HfTaNbC3 (P3m1)

This crystal was modelled from TiTaNbC3 (P3m1; itself made from TaC by substitution) by replacing Ti by Hf.

How was it computed?
The geometry is from PBE (VASP, 520 eV cutoff) under symmetry constraints. Values from the machine-learned potential MACE-MPA-0 follow a separate relaxation.

Computing times, on virtual CPUs of a shared server
Method | k-points | One run
PBE (VASP) | 13×13×5 | 2 min on 1 CPU
MACE-MPA-0 | n/a | under 1 s on 1 CPU
One run is the wall time to compute the 6-atom cell from scratch, at fixed geometry with those k-points, plus any analysis of its bands, orbitals and charges, which differs between methods.

The density of states is a broadened average over interpolated bands, and can be 20% or more from the value at the Fermi level itself. The formation energy's elemental references include diamond-cubic C.

Where are the atoms?
data_HfTaNbC3
_symmetry_space_group_name_H-M 'P3m1'
_symmetry_Int_Tables_number 156
_cell_length_a 3.207
_cell_length_b 3.207
_cell_length_c 7.838
_cell_angle_alpha 90
_cell_angle_beta 90
_cell_angle_gamma 120
loop_
_atom_site_label
_atom_site_fract_x
_atom_site_fract_y
_atom_site_fract_z
C1 0.3333 0.6667 0.1686
C2 0 0 0.4923
C3 0.6667 0.3333 0.8389
Hf1 0.3333 0.6667 0.6678
Nb1 0 0 0.0052
Ta1 0.6667 0.3333 0.3272

What is known of its stability?
At 0 K, MACE-MPA-0 finds no imaginary vibration in a supercell of 24 atoms.

What does the calculation predict?
Property | Method and value
Formation energy (eV/atom) | PBE gives −0.785, MACE-MPA-0 gives −0.775
Volume per atom (Å³) | PBE gives 11.64, MACE-MPA-0 gives 11.64
Bulk modulus (GPa) | MACE-MPA-0 gives 331
Density of states at E_F (states/eV per atom) | PBE gives 0.28

It has no band gap in PBE.